HfZr4N5 (C2/m)

HfZr4N5 was built from HfTi4N5 (C2/m; itself made from TiN by substitution) by replacing Ti by Zr.

Method
The geometry is from PBEsol (VASP, 520 eV cutoff) under symmetry constraints. Values from the machine-learned potential SevenNet-l3i5 follow a separate relaxation.

Computing times, on virtual CPUs of a shared server
Method | k-points | One run
PBEsol (VASP) | 11×11×11 | 3.9 min on 8 CPUs
SevenNet-l3i5 | n/a | under 1 s on 1 CPU
One run is the wall time to compute the 10-atom cell from scratch, at fixed geometry with those k-points, plus any analysis of its bands, orbitals and charges, which differs between methods.

The density of states is a broadened average over interpolated bands, and can be 20% or more from the value at the Fermi level itself.

Structure
data_HfZr4N5
_symmetry_space_group_name_H-M 'C2/m'
_symmetry_Int_Tables_number 12
_cell_length_a 10.66
_cell_length_b 3.211
_cell_length_c 7.868
_cell_angle_alpha 90
_cell_angle_beta 119.52
_cell_angle_gamma 90
loop_
_atom_site_label
_atom_site_fract_x
_atom_site_fract_y
_atom_site_fract_z
N1 0.1971 0 0.295
N2 0.4032 0 0.097
N3 0 0 0.5
Zr1 0.3992 0 0.5983
Zr2 0.1983 0 0.799
Hf1 0 0 0

Properties
Method | Formation energy (eV/atom) | Volume per atom (Å³) | Bulk modulus (GPa) | Density of states at E_F (states/eV per atom)
PBEsol | −1.976 | 11.72 | n/a | 0.32
SevenNet-l3i5 | −1.740 | 12.16 | 244 | n/a

It has no band gap in PBEsol, and the states at the Fermi level are mainly Zr d.

Stability
At 0 K, SevenNet-l3i5 finds no imaginary vibration in a supercell of 80 atoms.